Relaxed structures: RbMgRhCl6

Films of RbMgRhCl6 with (11-20) faces were cut to different thicknesses. Each has the bulk's composition, and bare surfaces. The in-plane lattice was held at the bulk's, and all atoms relaxed.

The (11-20) surface of RbMgRhCl6 (P312), 6.2 Å film, relaxed in HSE06:
18
Lattice="7.4501 0 0 0 10.9383 0 0 0 18.5632" pbc="T T F"
Cl 2.074 3.064 6.142
Cl 1.459 10.918 7.618
Cl 4.689 0.011 7.711
Mg 3.114 1.838 7.751
Cl 1.357 7.748 8.09
Rh 3.033 9.298 8.085
Cl 4.545 4.013 8.262
Rb 0.49 4.623 8.402
Cl 4.715 7.709 8.429
Cl 2.735 2.24 10.134
Rb 6.96 10.092 10.161
Cl 2.906 9.482 10.302
Cl 6.093 2.279 10.473
Rh 4.417 3.829 10.478
Mg 4.336 7.307 10.812
Cl 5.991 5.449 10.945
Cl 2.761 5.48 10.852
Cl 5.377 8.533 12.421

The (11-20) surface of RbMgRhCl6 (P312), 6.2 Å film, relaxed in PBEsol:
18
Lattice="7.3712 0 0 0 10.8082 0 0 0 18.5632" pbc="T T F"
Cl 2.098 3.037 6.105
Cl 1.398 0.024 7.683
Mg 3.116 1.812 7.743
Cl 4.635 10.752 7.656
Rh 2.946 9.195 8.136
Cl 4.41 4.013 8.217
Cl 1.234 7.694 8.3
Rb 0.544 4.537 8.413
Cl 4.585 7.573 8.425
Cl 2.787 2.169 10.138
Rb 6.827 9.941 10.15
Cl 6.137 2.29 10.264
Cl 2.961 9.417 10.346
Rh 4.426 3.791 10.428
Mg 4.255 7.216 10.821
Cl 2.736 5.348 10.907
Cl 5.974 5.428 10.88
Cl 5.273 8.441 12.458

The (11-20) surface of RbMgRhCl6 (P312), 6.2 Å film, relaxed in r2SCAN:
18
Lattice="7.4476 0 0 0 10.8818 0 0 0 18.5632" pbc="T T F"
Cl 2.071 3.055 6.113
Cl 1.451 10.872 7.615
Cl 4.702 0.02 7.691
Mg 3.119 1.84 7.732
Rh 3.036 9.253 8.108
Cl 4.495 4.025 8.228
Cl 1.353 7.69 8.164
Rb 0.489 4.55 8.446
Cl 4.737 7.662 8.449
Cl 2.711 2.221 10.114
Rb 6.959 9.991 10.118
Cl 2.952 9.466 10.336
Cl 6.095 2.249 10.399
Rh 4.412 3.813 10.456
Mg 4.329 7.281 10.831
Cl 5.996 5.431 10.948
Cl 2.745 5.461 10.872
Cl 5.377 8.496 12.45

The (11-20) surface of RbMgRhCl6 (P312), 9.4 Å film, relaxed in HSE06:
27
Lattice="7.4501 0 0 0 10.9383 0 0 0 21.6833" pbc="T T F"
Cl 2.247 3.212 6.272
Cl 2.523 7.497 6.747
Cl 2.177 10.748 6.896
Rb 0.184 5.307 7.464
Mg 3.282 1.861 7.807
Rh 3.599 9.195 7.813
Cl 4.938 0.097 8.441
Cl 4.833 3.615 8.769
Cl 5.127 7.681 8.789
Cl 2.363 8.978 9.653
Cl 2.235 2.094 9.991
Cl 2.281 5.383 10.11
Rh 3.725 3.695 10.842
Mg 3.725 7.218 10.842
Rb 0 10.887 10.842
Cl 5.169 5.383 11.573
Cl 5.215 2.094 11.692
Cl 5.087 8.978 12.03
Cl 2.617 3.615 12.914
Cl 2.323 7.681 12.894
Cl 2.513 0.097 13.242
Mg 4.168 1.861 13.877
Rh 3.851 9.195 13.87
Rb 7.266 5.307 14.219
Cl 5.273 10.748 14.788
Cl 4.927 7.497 14.936
Cl 5.203 3.212 15.412

The (11-20) surface of RbMgRhCl6 (P312), 9.4 Å film, relaxed in PBEsol:
27
Lattice="7.3712 0 0 0 10.8082 0 0 0 21.6833" pbc="T T F"
Cl 2.148 3.19 6.317
Cl 2.515 7.371 6.825
Cl 2.15 10.612 6.923
Rb 0.159 5.269 7.542
Mg 3.228 1.847 7.831
Rh 3.577 9.089 7.86
Cl 4.897 0.11 8.478
Cl 4.777 3.586 8.774
Cl 5.113 7.607 8.834
Cl 2.34 8.877 9.688
Cl 2.196 2.048 10.022
Cl 2.234 5.305 10.112
Rh 3.686 3.64 10.842
Mg 3.686 7.119 10.842
Rb 0 10.734 10.842
Cl 5.137 5.305 11.571
Cl 5.176 2.048 11.661
Cl 5.031 8.877 11.996
Cl 2.258 7.607 12.85
Cl 2.594 3.586 12.909
Cl 2.475 0.11 13.205
Rh 3.794 9.089 13.823
Mg 4.143 1.847 13.853
Rb 7.213 5.269 14.141
Cl 5.221 10.612 14.76
Cl 4.856 7.371 14.858
Cl 5.223 3.19 15.366

The (11-20) surface of RbMgRhCl6 (P312), 9.4 Å film, relaxed in r2SCAN:
27
Lattice="7.4476 0 0 0 10.8818 0 0 0 21.6833" pbc="T T F"
Cl 2.215 3.223 6.311
Cl 2.53 7.419 6.782
Cl 2.17 10.694 6.905
Rb 0.13 5.302 7.516
Mg 3.277 1.857 7.817
Rh 3.605 9.142 7.831
Cl 4.949 0.11 8.456
Cl 4.843 3.604 8.762
Cl 5.156 7.632 8.811
Cl 2.37 8.944 9.685
Cl 2.225 2.059 9.999
Cl 2.271 5.36 10.092
Rh 3.724 3.671 10.842
Mg 3.724 7.176 10.842
Rb 0 10.806 10.842
Cl 5.177 5.36 11.592
Cl 5.222 2.059 11.685
Cl 5.078 8.944 11.998
Cl 2.605 3.604 12.921
Cl 2.292 7.632 12.872
Cl 2.499 0.11 13.228
Mg 4.171 1.857 13.867
Rh 3.842 9.142 13.852
Rb 7.317 5.302 14.167
Cl 5.278 10.694 14.779
Cl 4.917 7.419 14.902
Cl 5.232 3.223 15.372

The (11-20) surface of RbMgRhCl6 (P312), 12.5 Å film, relaxed in HSE06:
36
Lattice="7.4501 0 0 0 10.9383 0 0 0 24.8034" pbc="T T F"
Cl 2.346 3.27 6.275
Cl 2.311 7.537 6.725
Cl 2.03 10.786 6.951
Rb 0.146 5.243 7.482
Mg 3.272 1.858 7.813
Rh 3.467 9.186 7.771
Cl 4.88 0.054 8.336
Cl 5.026 7.642 8.651
Cl 4.918 3.503 8.875
Cl 2.306 8.968 9.661
Cl 2.211 2.094 9.982
Cl 2.357 5.395 10.021
Rb 7.276 0.022 10.618
Mg 3.798 7.248 10.805
Rh 3.696 3.675 10.873
Cl 5.155 5.352 11.629
Cl 5.029 2.049 11.906
Cl 5.014 9.092 11.954
Cl 2.436 3.623 12.849
Cl 2.421 7.518 12.898
Cl 2.295 10.821 13.174
Rh 3.754 9.145 13.93
Mg 3.652 1.779 13.999
Rb 0.175 5.491 14.186
Cl 5.239 7.563 14.821
Cl 5.093 10.864 14.782
Cl 5.144 3.498 15.142
Cl 2.533 8.972 15.929
Cl 2.424 2.173 16.153
Cl 2.57 5.523 16.467
Rh 3.983 3.717 17.032
Mg 4.178 7.327 16.991
Rb 7.304 10.712 17.321
Cl 5.42 5.317 17.852
Cl 5.139 2.068 18.079
Cl 5.104 8.739 18.528

The (11-20) surface of RbMgRhCl6 (P312), 12.5 Å film, relaxed in PBEsol:
36
Lattice="7.3712 0 0 0 10.8082 0 0 0 24.8034" pbc="T T F"
Cl 2.287 3.265 6.333
Cl 2.29 7.419 6.829
Cl 2.001 10.661 7.018
Rb 0.132 5.19 7.577
Rh 3.446 9.082 7.84
Mg 3.243 1.852 7.853
Cl 4.855 0.061 8.38
Cl 5.018 7.559 8.696
Cl 4.901 3.459 8.913
Cl 2.301 8.873 9.729
Cl 2.189 2.052 10.023
Cl 2.347 5.326 10.018
Rb 7.205 0.013 10.616
Mg 3.784 7.154 10.823
Rh 3.671 3.624 10.894
Cl 5.133 5.274 11.663
Cl 4.99 2.005 11.923
Cl 4.977 9.003 11.963
Cl 2.394 3.599 12.84
Cl 2.381 7.409 12.88
Cl 2.238 10.678 13.141
Rh 3.7 9.028 13.91
Mg 3.587 1.749 13.981
Rb 0.167 5.418 14.187
Cl 5.182 7.456 14.78
Cl 5.025 10.73 14.785
Cl 5.07 3.469 15.074
Cl 2.47 8.863 15.891
Cl 2.354 2.155 16.107
Cl 2.516 5.465 16.424
Rh 3.925 3.678 16.964
Mg 4.128 7.256 16.95
Rb 7.239 10.594 17.227
Cl 5.37 5.256 17.786
Cl 5.081 2.015 17.974
Cl 5.084 8.669 18.471

The (11-20) surface of RbMgRhCl6 (P312), 12.5 Å film, relaxed in r2SCAN:
36
Lattice="7.4476 0 0 0 10.8818 0 0 0 24.8034" pbc="T T F"
Cl 2.335 3.288 6.316
Cl 2.311 7.461 6.779
Cl 2.009 10.735 6.99
Rb 0.101 5.227 7.548
Mg 3.275 1.858 7.828
Rh 3.468 9.135 7.805
Cl 4.895 0.068 8.344
Cl 5.061 7.596 8.676
Cl 4.947 3.481 8.88
Cl 2.322 8.934 9.717
Cl 2.209 2.067 9.992
Cl 2.372 5.378 10.001
Rb 7.279 0.014 10.592
Mg 3.816 7.208 10.816
Rh 3.706 3.653 10.881
Cl 5.18 5.327 11.658
Cl 5.034 2.009 11.916
Cl 5.031 9.057 11.952
Cl 2.417 3.616 12.851
Cl 2.414 7.45 12.888
Cl 2.268 10.768 13.145
Rh 3.742 9.094 13.923
Mg 3.631 1.767 13.987
Rb 0.169 5.455 14.212
Cl 5.238 7.508 14.812
Cl 5.075 10.819 14.802
Cl 5.125 3.493 15.086
Cl 2.5 8.922 15.923
Cl 2.386 2.155 16.127
Cl 2.553 5.509 16.46
Rh 3.98 3.694 16.999
Mg 4.173 7.299 16.976
Rb 7.347 10.668 17.256
Cl 5.439 5.294 17.814
Cl 5.137 2.02 18.024
Cl 5.113 8.729 18.487
